Relaxed structures: AlGaS2Te

Shear strain was applied to AlGaS2Te between [100] and [001]. The strain is the decrease of the right angle between them, in hundredths of a radian. Indices refer to the conventional cell of the ordered crystal (Pmm2). On the tetragonal axes of the simpler crystal in which Al and Ga aren't told apart, [001] is of the type <001> and [100] is of the type <100>. Only the atoms relaxed in the strained cells.

AlGaS2Te (Pmm2), relaxed in HSE06 (VASP):
{"group": "Pmm2", "cell": {"a": 7.123, "b": 7.126, "c": 10.221}, "sites": [["Al", "2f", 0.2828, 0.5, 0.4983], ["Al", "2g", 0, 0.2831, 0.2484], ["Ga", "2e", 0.2224, 0, 0.0014], ["Ga", "2h", 0.5, 0.2226, 0.7513], ["S", "2e", 0.2608, 0, 0.778], ["S", "2f", 0.2377, 0.5, 0.2776], ["S", "2g", 0, 0.2398, 0.0285], ["S", "2h", 0.5, 0.2628, 0.5269], ["Te", "1a", 0, 0, 0.403], ["Te", "1b", 0, 0.5, 0.6531], ["Te", "1c", 0.5, 0, 0.1599], ["Te", "1d", 0.5, 0.5, 0.9098]]}

AlGaS2Te (Pmm2), relaxed in PBEsol (GPAW):
{"group": "Pmm2", "cell": {"a": 7.055, "b": 7.058, "c": 10.105}, "sites": [["Al", "2f", 0.2819, 0.5, 0.4984], ["Al", "2g", 0, 0.2823, 0.2482], ["Ga", "2e", 0.2236, 0, 0.0019], ["Ga", "2h", 0.5, 0.224, 0.7522], ["S", "2e", 0.2547, 0, 0.7742], ["S", "2f", 0.2429, 0.5, 0.2742], ["S", "2g", 0, 0.2459, 0.025], ["S", "2h", 0.5, 0.2578, 0.5234], ["Te", "1a", 0, 0, 0.409], ["Te", "1b", 0, 0.5, 0.6596], ["Te", "1c", 0.5, 0, 0.1661], ["Te", "1d", 0.5, 0.5, 0.9165]]}

AlGaS2Te (Pmm2), relaxed in r2SCAN (VASP):
{"group": "Pmm2", "cell": {"a": 7.118, "b": 7.121, "c": 10.194}, "sites": [["Al", "2f", 0.2833, 0.5, 0.4986], ["Al", "2g", 0, 0.2837, 0.2478], ["Ga", "2e", 0.2221, 0, 0.0011], ["Ga", "2h", 0.5, 0.2224, 0.752], ["S", "2e", 0.2597, 0, 0.7772], ["S", "2f", 0.2385, 0.5, 0.2773], ["S", "2g", 0, 0.2407, 0.0274], ["S", "2h", 0.5, 0.262, 0.5269], ["Te", "1a", 0, 0, 0.4033], ["Te", "1b", 0, 0.5, 0.6545], ["Te", "1c", 0.5, 0, 0.1605], ["Te", "1d", 0.5, 0.5, 0.9114]]}

AlGaS2Te (Pmm2), +1.5% shear strain between [100] and [001], relaxed in HSE06 (VASP):
{"group": "Pm", "cell": {"a": 7.124, "b": 7.126, "c": 10.223, "beta": 90.86}, "sites": [["Al", "1b", 0.2829, 0.5, 0.4985], ["Al", "1b", 0.7173, 0.5, 0.498], ["Al", "2c", 0.9992, 0.2831, 0.2484], ["Ga", "1a", 0.2224, 0, 0.001], ["Ga", "1a", 0.7776, 0, 0.0017], ["Ga", "2c", 0.4991, 0.2226, 0.7513], ["S", "1a", 0.2598, 0, 0.7775], ["S", "1a", 0.7382, 0, 0.7785], ["S", "1b", 0.237, 0.5, 0.2779], ["S", "1b", 0.7616, 0.5, 0.2773], ["S", "2c", 0.5001, 0.2629, 0.527], ["S", "2c", 0.9999, 0.2398, 0.0285], ["Te", "1a", 0.0001, 0, 0.403], ["Te", "1a", 0.503, 0, 0.1599], ["Te", "1b", 0.0031, 0.5, 0.653], ["Te", "1b", 0.5005, 0.5, 0.9098]]}

AlGaS2Te (Pmm2), +1.5% shear strain between [100] and [001], relaxed in PBEsol (GPAW):
{"group": "Pm", "cell": {"a": 7.054, "b": 7.058, "c": 10.106, "beta": 90.86}, "sites": [["Al", "1b", 0.2817, 0.5, 0.4987], ["Al", "1b", 0.718, 0.5, 0.4981], ["Al", "2c", 0.999, 0.2823, 0.2482], ["Ga", "1a", 0.2238, 0, 0.0017], ["Ga", "1a", 0.7765, 0, 0.0021], ["Ga", "2c", 0.4991, 0.224, 0.7522], ["S", "1a", 0.2537, 0, 0.7738], ["S", "1a", 0.7443, 0, 0.7746], ["S", "1b", 0.242, 0.5, 0.2746], ["S", "1b", 0.7561, 0.5, 0.2739], ["S", "2c", 0.0001, 0.2459, 0.025], ["S", "2c", 0.4999, 0.2578, 0.5234], ["Te", "1a", 0.5035, 0, 0.1661], ["Te", "1a", 0.9999, 0, 0.409], ["Te", "1b", 0.003, 0.5, 0.6596], ["Te", "1b", 0.5013, 0.5, 0.9165]]}

AlGaS2Te (Pmm2), +1.5% shear strain between [100] and [001], relaxed in r2SCAN (VASP):
{"group": "Pm", "cell": {"a": 7.119, "b": 7.12, "c": 10.195, "beta": 90.86}, "sites": [["Al", "1b", 0.2837, 0.5, 0.4987], ["Al", "1b", 0.7172, 0.5, 0.4985], ["Al", "2c", 0.9997, 0.2836, 0.2479], ["Ga", "1a", 0.2217, 0, 0.0005], ["Ga", "1a", 0.7774, 0, 0.0018], ["Ga", "2c", 0.4985, 0.2223, 0.7518], ["S", "1a", 0.2582, 0, 0.7764], ["S", "1a", 0.7388, 0, 0.7779], ["S", "1b", 0.2382, 0.5, 0.2774], ["S", "1b", 0.7613, 0.5, 0.2771], ["S", "2c", 0.5004, 0.2619, 0.5268], ["S", "2c", 0.9996, 0.2407, 0.0275], ["Te", "1a", 0.0008, 0, 0.4035], ["Te", "1a", 0.5023, 0, 0.1605], ["Te", "1b", 0.0035, 0.5, 0.6545], ["Te", "1b", 0.5005, 0.5, 0.9113]]}

AlGaS2Te (Pmm2), +3% shear strain between [100] and [001], relaxed in HSE06 (VASP):
{"group": "Pm", "cell": {"a": 7.125, "b": 7.126, "c": 10.224, "beta": 91.72}, "sites": [["Al", "1b", 0.2831, 0.5, 0.4987], ["Al", "1b", 0.7174, 0.5, 0.4978], ["Al", "2c", 0.9984, 0.2831, 0.2484], ["Ga", "1a", 0.2223, 0, 0.0007], ["Ga", "1a", 0.7776, 0, 0.0022], ["Ga", "2c", 0.4982, 0.2225, 0.7512], ["S", "1a", 0.2589, 0, 0.7769], ["S", "1a", 0.7373, 0, 0.779], ["S", "1b", 0.2362, 0.5, 0.2782], ["S", "1b", 0.7608, 0.5, 0.2769], ["S", "2c", 0.5003, 0.2628, 0.5269], ["S", "2c", 0.9998, 0.2398, 0.0286], ["Te", "1a", 0.0004, 0, 0.403], ["Te", "1a", 0.5058, 0, 0.16], ["Te", "1b", 0.0061, 0.5, 0.653], ["Te", "1b", 0.5008, 0.5, 0.9097]]}

AlGaS2Te (Pmm2), +3% shear strain between [100] and [001], relaxed in PBEsol (GPAW):
{"group": "Pm", "cell": {"a": 7.054, "b": 7.058, "c": 10.107, "beta": 91.72}, "sites": [["Al", "1b", 0.2822, 0.5, 0.4988], ["Al", "1b", 0.7184, 0.5, 0.498], ["Al", "2c", 0.9982, 0.2823, 0.2481], ["Ga", "1a", 0.2236, 0, 0.0014], ["Ga", "1a", 0.7763, 0, 0.0026], ["Ga", "2c", 0.4979, 0.224, 0.7521], ["S", "1a", 0.2525, 0, 0.7732], ["S", "1a", 0.743, 0, 0.7753], ["S", "1b", 0.2413, 0.5, 0.2749], ["S", "1b", 0.7555, 0.5, 0.2736], ["S", "2c", 0.5003, 0.2578, 0.5234], ["S", "2c", 0.9998, 0.2459, 0.025], ["Te", "1a", 0.0006, 0, 0.4089], ["Te", "1a", 0.5064, 0, 0.1663], ["Te", "1b", 0.0067, 0.5, 0.6597], ["Te", "1b", 0.5013, 0.5, 0.9164]]}

AlGaS2Te (Pmm2), +3% shear strain between [100] and [001], relaxed in r2SCAN (VASP):
{"group": "Pm", "cell": {"a": 7.119, "b": 7.12, "c": 10.196, "beta": 91.72}, "sites": [["Al", "1b", 0.2838, 0.5, 0.499], ["Al", "1b", 0.7172, 0.5, 0.4982], ["Al", "2c", 0.9989, 0.2836, 0.2479], ["Ga", "1a", 0.2215, 0, 0], ["Ga", "1a", 0.7774, 0, 0.0021], ["Ga", "2c", 0.4978, 0.2224, 0.7518], ["S", "1a", 0.2573, 0, 0.7758], ["S", "1a", 0.7379, 0, 0.7784], ["S", "1b", 0.2375, 0.5, 0.2778], ["S", "1b", 0.7606, 0.5, 0.2768], ["S", "2c", 0.5005, 0.262, 0.5269], ["S", "2c", 0.9994, 0.2407, 0.0276], ["Te", "1a", 0.0012, 0, 0.4035], ["Te", "1a", 0.505, 0, 0.1605], ["Te", "1b", 0.0064, 0.5, 0.6545], ["Te", "1b", 0.5011, 0.5, 0.9113]]}

AlGaS2Te (Pmm2), +4.5% shear strain between [100] and [001], relaxed in HSE06 (VASP):
{"group": "Pm", "cell": {"a": 7.126, "b": 7.126, "c": 10.226, "beta": 92.58}, "sites": [["Al", "1b", 0.2832, 0.5, 0.499], ["Al", "1b", 0.7174, 0.5, 0.4975], ["Al", "2c", 0.9975, 0.2831, 0.2484], ["Ga", "1a", 0.2223, 0, 0.0003], ["Ga", "1a", 0.7777, 0, 0.0025], ["Ga", "2c", 0.4974, 0.2225, 0.7512], ["S", "1a", 0.2579, 0, 0.7764], ["S", "1a", 0.7363, 0, 0.7794], ["S", "1b", 0.2354, 0.5, 0.2786], ["S", "1b", 0.7601, 0.5, 0.2765], ["S", "2c", 0.5004, 0.2628, 0.527], ["S", "2c", 0.9997, 0.2398, 0.0286], ["Te", "1a", 0.0005, 0, 0.4031], ["Te", "1a", 0.5088, 0, 0.16], ["Te", "1b", 0.0091, 0.5, 0.6531], ["Te", "1b", 0.5013, 0.5, 0.9098]]}

AlGaS2Te (Pmm2), +4.5% shear strain between [100] and [001], relaxed in PBEsol (GPAW):
{"group": "Pm", "cell": {"a": 7.055, "b": 7.058, "c": 10.108, "beta": 92.58}, "sites": [["Al", "1b", 0.2823, 0.5, 0.499], ["Al", "1b", 0.7184, 0.5, 0.4977], ["Al", "2c", 0.9973, 0.2823, 0.2481], ["Ga", "1a", 0.2237, 0, 0.0011], ["Ga", "1a", 0.7764, 0, 0.0029], ["Ga", "2c", 0.4968, 0.224, 0.7521], ["S", "1a", 0.2514, 0, 0.7727], ["S", "1a", 0.7419, 0, 0.7757], ["S", "1b", 0.2404, 0.5, 0.2752], ["S", "1b", 0.7546, 0.5, 0.2732], ["S", "2c", 0.5003, 0.2577, 0.5234], ["S", "2c", 0.9998, 0.2459, 0.025], ["Te", "1a", 0.0006, 0, 0.409], ["Te", "1a", 0.5097, 0, 0.1664], ["Te", "1b", 0.0099, 0.5, 0.6596], ["Te", "1b", 0.502, 0.5, 0.9165]]}

AlGaS2Te (Pmm2), +4.5% shear strain between [100] and [001], relaxed in r2SCAN (VASP):
{"group": "Pm", "cell": {"a": 7.12, "b": 7.12, "c": 10.197, "beta": 92.58}, "sites": [["Al", "1b", 0.284, 0.5, 0.4993], ["Al", "1b", 0.7172, 0.5, 0.498], ["Al", "2c", 0.9982, 0.2836, 0.2479], ["Ga", "1a", 0.2213, 0, 0.9995], ["Ga", "1a", 0.7774, 0, 0.0025], ["Ga", "2c", 0.4969, 0.2224, 0.7518], ["S", "1a", 0.2562, 0, 0.7752], ["S", "1a", 0.7368, 0, 0.7789], ["S", "1b", 0.2368, 0.5, 0.2781], ["S", "1b", 0.76, 0.5, 0.2765], ["S", "2c", 0.5006, 0.262, 0.5269], ["S", "2c", 0.9992, 0.2408, 0.0276], ["Te", "1a", 0.0017, 0, 0.4035], ["Te", "1a", 0.5077, 0, 0.1604], ["Te", "1b", 0.0093, 0.5, 0.6545], ["Te", "1b", 0.5017, 0.5, 0.9115]]}
